Relaxed structures: PtO2

In a sheet of PtO2, every Pt atom was replaced by Rh, Sn or Ir. Each began in the structure of PtO2, and the atoms and the in-plane lattice relaxed within its symmetry.

A sheet of RhO2, relaxed in PBEsol (Quantum ESPRESSO):
3
Lattice="3.0495 0 0 -1.5248 2.641 0 0 0 14.8808" pbc="T T F"
O 1.525 0.88 6.519
Rh 0 1.761 7.44
O 0 0 8.362

A sheet of IrO2, relaxed in PBEsol (Quantum ESPRESSO):
3
Lattice="3.1116 0 0 -1.5558 2.6947 0 0 0 14.904" pbc="T T F"
O 1.556 0.898 6.559
Ir 0 1.796 7.452
O 0 0 8.345

A sheet of RhO2, held on the lattice of PtO2, relaxed in PBEsol (Quantum ESPRESSO):
3
Lattice="3.1147 0 0 -1.5574 2.6974 0 0 0 14.8812" pbc="T T F"
O 1.557 0.899 6.557
Rh 0 1.798 7.44
O 0 0 8.324
